Hg2Be2SeTe3 (P3m1)

This crystal was derived from Hg2Zn2SeTe3 (P3m1; itself made from ZnTe by substitution) by replacing Zn by Be.

We optimised the atoms and lattice with plane-wave r2SCAN in VASP, keeping the symmetry. We then ran the hybrid HSE06 (VASP) on the result. For comparison we relaxed it with PBEsol (VASP) and the machine-learned potential PET-OMat-S.

Computing times, on virtual CPUs of a shared Intel Xeon server
Method | k-points | One run
r2SCAN (VASP) | 10×10×3 | 2.8 min on 6 CPUs
PBEsol (VASP) | 10×10×3 | 2.7 min on 1 CPU
HSE06 (VASP) | 6×6×2 | 9.7 min on 16 CPUs
PET-OMat-S | n/a | under 1 s on 1 CPU
One run is the wall time to compute the 8-atom cell from scratch, at fixed geometry with those k-points, plus any analysis of its bands, orbitals and charges, which differs between methods.

Spin-orbit coupling is left out of the properties listed below, though the crystal holds Hg and Te.

data_Hg2Be2SeTe3
_symmetry_space_group_name_H-M 'P3m1'
_symmetry_Int_Tables_number 156
_cell_length_a 4.218
_cell_length_b 4.218
_cell_length_c 14.234
_cell_angle_alpha 90
_cell_angle_beta 90
_cell_angle_gamma 120
loop_
_atom_site_label
_atom_site_fract_x
_atom_site_fract_y
_atom_site_fract_z
Be1 0 0 0.9882
Be2 0.3333 0.6667 0.7611
Se1 0.3333 0.6667 0.4353
Te1 0 0 0.1586
Te2 0 0 0.7083
Te3 0.3333 0.6667 0.9341
Hg1 0.3333 0.6667 0.2523
Hg2 0 0 0.5122

Be has 4 Te at 2.43 to 2.55 Å.

Property | Method and value
Band gap (eV) | r2SCAN gives 0.06, HSE06 gives 0.45, PBEsol gives 0.00
Formation energy (eV/atom) | r2SCAN gives −0.264, PBEsol gives −0.184, PET-OMat-S gives −0.201
Volume per atom (Å³) | r2SCAN gives 27.42, PBEsol gives 26.71, PET-OMat-S gives 27.99
Bulk modulus (GPa) | PET-OMat-S gives 43

The r2SCAN gap is so narrow that the bands may be crossed or inverted.

At 0 K, PET-OMat-S finds a vibration that is very soft or unstable.